Relaxed structures: BaSnF4

Sheets with different numbers of (001) layers were taken from layered BaSnF4, stacked as in the bulk. Indices refer to the conventional cell of the ordered crystal (P4/nmm). Each sheet stands free in vacuum, and its atoms and in-plane lattice relaxed.

BaSnF4 (P4/nmm), relaxed in PBE+D3(BJ) (GPAW):
{"group": "P4/nmm", "origin": 2, "cell": {"a": 4.395, "c": 10.874}, "sites": [["Ba", "2c", 0.25, 0.25, 0.6359], ["F", "2b", 0.25, 0.75, 0.5], ["F", "2c", 0.25, 0.25, 0.3122], ["F", "4f", 0.25, 0.75, 0.1786], ["Sn", "2c", 0.25, 0.25, 0.1199]]}

BaSnF4 (P4/nmm), relaxed in PBE+D3 (SIESTA):
{"group": "P4/nmm", "origin": 2, "cell": {"a": 4.455, "c": 10.806}, "sites": [["Ba", "2c", 0.25, 0.25, 0.6341], ["F", "2b", 0.25, 0.75, 0.5], ["F", "2c", 0.25, 0.25, 0.3156], ["F", "4f", 0.25, 0.75, 0.178], ["Sn", "2c", 0.25, 0.25, 0.1185]]}

A sheet of BaSnF4 (P4/nmm), 1 layer, unstable to distortion according to a learned potential, relaxed in PBE+D3(BJ) (GPAW):
12
Lattice="4.3921 0 0 0 4.3921 0 0 0 21.2188" pbc="T T F"
Sn 0 2.196 6.444
F 0 0 7.083
F 2.196 2.196 7.083
F 0 2.196 8.538
Ba 2.196 0 9.123
F 0 0 10.609
F 2.196 2.196 10.609
Ba 0 2.196 12.096
F 2.196 0 12.681
F 0 0 14.136
F 2.196 2.196 14.136
Sn 2.196 0 14.775

A sheet of BaSnF4 (P4/nmm), 1 layer, unstable to distortion according to a learned potential, relaxed in PBE+D3 (SIESTA):
12
Lattice="4.444 0 0 0 4.444 0 0 0 21.2188" pbc="T T F"
Sn 0 2.222 6.458
F 0 0 7.107
F 2.222 2.222 7.107
F 0 2.222 8.591
Ba 2.222 0 9.151
F 0 0 10.609
F 2.222 2.222 10.609
Ba 0 2.222 12.067
F 2.222 0 12.628
F 0 0 14.112
F 2.222 2.222 14.112
Sn 2.222 0 14.761

A sheet of BaSnF4 (P4/nmm), 2 layers, relaxed in PBE+D3(BJ) (GPAW):
24
Lattice="4.386 0 0 0 4.386 0 0 0 32.0052" pbc="T T F"
Sn 0 2.193 6.307
F 0 0 6.947
F 2.193 2.193 6.947
F 0 2.193 8.405
Ba 2.193 0 8.994
F 0 0 10.485
F 2.193 2.193 10.485
Ba 0 2.193 11.977
F 2.193 0 12.556
F 0 0 14.009
F 2.193 2.193 14.009
Sn 2.193 0 14.652
Sn 0 2.193 17.353
F 0 0 17.996
F 2.193 2.193 17.996
F 0 2.193 19.449
Ba 2.193 0 20.028
F 0 0 21.52
F 2.193 2.193 21.52
Ba 0 2.193 23.011
F 2.193 0 23.6
F 0 0 25.058
F 2.193 2.193 25.058
Sn 2.193 0 25.698

A sheet of BaSnF4 (P4/nmm), 2 layers, relaxed in PBE+D3 (SIESTA):
24
Lattice="4.446 0 0 0 4.446 0 0 0 32.0052" pbc="T T F"
Sn 0 2.223 6.398
F 0 0 7.044
F 2.223 2.223 7.044
F 0 2.223 8.529
Ba 2.223 0 9.088
F 0 0 10.545
F 2.223 2.223 10.545
Ba 0 2.223 12.003
F 2.223 0 12.555
F 0 0 14.041
F 2.223 2.223 14.041
Sn 2.223 0 14.687
Sn 0 2.223 17.318
F 0 0 17.964
F 2.223 2.223 17.964
F 0 2.223 19.45
Ba 2.223 0 20.003
F 0 0 21.46
F 2.223 2.223 21.46
Ba 0 2.223 22.917
F 2.223 0 23.476
F 0 0 24.961
F 2.223 2.223 24.961
Sn 2.223 0 25.608
